Relaxed structures: CdHgTe2

In CdHgTe2, every Hg atom was replaced by Mg, Zn or Pb. Each began in the structure of CdHgTe2, and the atoms and the lattice relaxed within its symmetry.

CdPbTe2 (P3m1), unstable to distortion according to a learned potential, relaxed in PBEsol (GPAW):
{"group": "P3m1", "cell": {"a": 4.566, "c": 8.675}, "sites": [["Cd", "1b", "1/3", "2/3", 0.5045], ["Pb", "1a", 0, 0, 0.0105], ["Te", "1a", 0, 0, 0.4004], ["Te", "1b", "1/3", "2/3", 0.8346]]}

CdPbTe2 (P3m1), held on the lattice of CdHgTe2, relaxed in PBEsol (GPAW):
{"group": "P3m1", "cell": {"a": 4.586, "c": 7.516}, "sites": [["Cd", "1b", "1/3", "2/3", 0.4807], ["Pb", "1a", 0, 0, 0.0113], ["Te", "1a", 0, 0, 0.4153], ["Te", "1b", "1/3", "2/3", 0.8428]]}
